Crystal record: LuCr4Ge2 (P42/mnm)

The starting structure is that of LuFe4Ge2 (P42/mnm), with Fe replaced by Cr.

Method
VASP relaxed the atoms and the lattice in PBE, with PBE PAW potentials (Cr_pv, Ge_d, Lu_3), a 520 eV cutoff, Gaussian smearing of 0.1 eV and 4×4×7 k-points along the computed cell's own vectors. The spins are collinear and spin–orbit coupling is left out, so no moment has an orbital part. An atom's moment is the part within a sphere round it, so the atoms' moments needn't add up to the cell's. In a test, a search of spin orders like the one below ended with antiparallel spins for three in four known antiferromagnets, and with parallel ones for seven in eight ferromagnets.

Computing times, on virtual CPUs of a shared Intel Xeon server
Method | k-points | Work | Runs | Total CPU time
PBE (VASP) | 4×4×7 | 1 cell of 14 atoms, relaxed | 11 | 16 h
A total includes any relaxation, mostly from another method's geometry, and further runs for band edges, spin states, other properties or references, whose cells and meshes can differ.

A machine-learned potential finds that the relaxed structure, once disturbed, distorts and gains about 62 meV per atom or more. The PBE formation energy is against the pure elements, each relaxed by the same method, and has no fitted corrections. In a test on known compounds, such values lay typically 0.05 eV per atom from measured enthalpies, and over 0.18 in one case of ten. It doesn't show whether the crystal is stable against other compounds.

Structure
The crystal is tetragonal (P42/mnm). Its 14-atom cell in fractional coordinates:
a, b, c = 7.105, 7.105, 4.148 Å; α, β, γ = 90°, 90°, 90°
Cr 0.1145 0.6006 0.5
Cr 0.8855 0.3994 0.5
Cr 0.3855 0.1006 0
Cr 0.6145 0.8994 0
Cr 0.6006 0.1145 0.5
Cr 0.3994 0.8855 0.5
Cr 0.1006 0.3855 0
Cr 0.8994 0.6145 0
Ge 0.7096 0.7096 0.5
Ge 0.2904 0.2904 0.5
Ge 0.7904 0.2096 0
Ge 0.2096 0.7904 0
Lu 0.5 0.5 0
Lu 0 0 0.5

Spin moments in μB, in the same order of atoms:
PBE: 0.00 0.00 0.00 0.00 0.00 0.00 0.00 0.00 0.00 0.00 0.00 0.00 0.00 0.00

Results
Property | Method and value
Net spin moment of the 14-atom cell | PBE gives 0.00 μB
Formation energy | PBE gives −0.090 eV/atom
Volume | PBE gives 14.96 Å³ per atom

In PBE the state given has no atom with a moment of 0.1 μB or more, and no gap or one of under 0.1 eV. Its spins started with sizes of 3 μB on Cr. The crystal was first relaxed from a start with parallel spins, and two other patterns of signs were then tried at that geometry. The first state is the one given. The nearest other had antiparallel spins that cancel, and lay within 1 meV per atom of Cr of it, above or below. So small a difference leaves the true order open. The relaxation kept the symmetry of the atoms and their starting spins. Any distortions of under 0.02 Å were then averaged out.